Relaxed structures: Rh

One point defect at a time was put into pure Rh: Rh vacancy; N interstitial; He interstitial. The perfect cell has 27 atoms. Its lattice was held, and the atoms relaxed.

A neutral Rh vacancy in Rh (Fm-3m), 27-atom cell, relaxed in r2SCAN (VASP):
{"group": "Fm-3m", "cell": {"a": 11.415}, "sites": [["Rh", "24e", 0, 0, 0.3317], ["Rh", "32f", 0.167, 0.167, 0.333], ["Rh", "48h", 0, 0.1646, 0.1646]]}

A neutral N interstitial in Rh (Fm-3m), 27-atom cell, relaxed in r2SCAN (VASP):
{"group": "Fm-3m", "cell": {"a": 11.415}, "sites": [["N", "4b", 0, 0, 0.5], ["Rh", "4a", 0, 0, 0], ["Rh", "24e", 0, 0, 0.3245], ["Rh", "32f", 0.1683, 0.1683, 0.3317], ["Rh", "48h", 0, 0.1669, 0.1669]]}

A neutral He interstitial in Rh (Fm-3m), 27-atom cell, relaxed in r2SCAN (VASP):
{"group": "Fm-3m", "cell": {"a": 11.415}, "sites": [["He", "4b", 0, 0, 0.5], ["Rh", "4a", 0, 0, 0], ["Rh", "24e", 0, 0, 0.3214], ["Rh", "32f", 0.1662, 0.1662, 0.3338], ["Rh", "48h", 0, 0.167, 0.167]]}

A neutral He interstitial in Rh (Fm-3m), 27-atom cell, relaxed in PBEsol (VASP):
{"group": "Fm-3m", "cell": {"a": 11.338}, "sites": [["He", "4b", 0, 0, 0.5], ["Rh", "4a", 0, 0, 0], ["Rh", "24e", 0, 0, 0.3226], ["Rh", "32f", 0.1665, 0.1665, 0.3335], ["Rh", "48h", 0, 0.167, 0.167]]}
